Relaxed structures: Ge

Biaxial strain was applied to pure Ge in the (0001) plane. Positive strain is tensile. The atoms and the rest of the lattice relaxed, so that the only stress is the imposed one.

Ge (P63/mmc), -2.4% biaxial strain in the (0001) plane, relaxed in PBEsol (GPAW):
{"group": "P6_3/mmc", "cell": {"a": 3.91, "c": 6.663}, "sites": [["Ge", "4f", "1/3", "2/3", 0.5652]]}

Ge (P63/mmc), -2.4% biaxial strain in the (0001) plane, relaxed in LDA (CP2K):
{"group": "P6_3/mmc", "cell": {"a": 3.843, "c": 6.547}, "sites": [["Ge", "4f", "1/3", "2/3", 0.5649]]}

Ge (P63/mmc), -1.2% biaxial strain in the (0001) plane, relaxed in PBEsol (GPAW):
{"group": "P6_3/mmc", "cell": {"a": 3.958, "c": 6.636}, "sites": [["Ge", "4f", "1/3", "2/3", 0.564]]}

Ge (P63/mmc), -1.2% biaxial strain in the (0001) plane, relaxed in LDA (CP2K):
{"group": "P6_3/mmc", "cell": {"a": 3.89, "c": 6.524}, "sites": [["Ge", "4f", "1/3", "2/3", 0.5639]]}

Ge (P63/mmc), +1.2% biaxial strain in the (0001) plane, relaxed in LDA (CP2K):
{"group": "P6_3/mmc", "cell": {"a": 3.984, "c": 6.48}, "sites": [["Ge", "4f", "1/3", "2/3", 0.562]]}

Ge (P63/mmc), +2.4% biaxial strain in the (0001) plane, relaxed in LDA (CP2K):
{"group": "P6_3/mmc", "cell": {"a": 4.032, "c": 6.459}, "sites": [["Ge", "4f", "1/3", "2/3", 0.561]]}

Ge (P63/mmc), +2.4% biaxial strain in the (0001) plane, other dimensions held, relaxed in PBEsol (GPAW):
{"group": "P6_3/mmc", "cell": {"a": 4.102, "c": 6.608}, "sites": [["Ge", "4f", "1/3", "2/3", 0.5612]]}

Ge (P63/mmc), +2.4% biaxial strain in the (0001) plane, other dimensions held, relaxed in LDA (CP2K):
{"group": "P6_3/mmc", "cell": {"a": 4.032, "c": 6.501}, "sites": [["Ge", "4f", "1/3", "2/3", 0.5614]]}
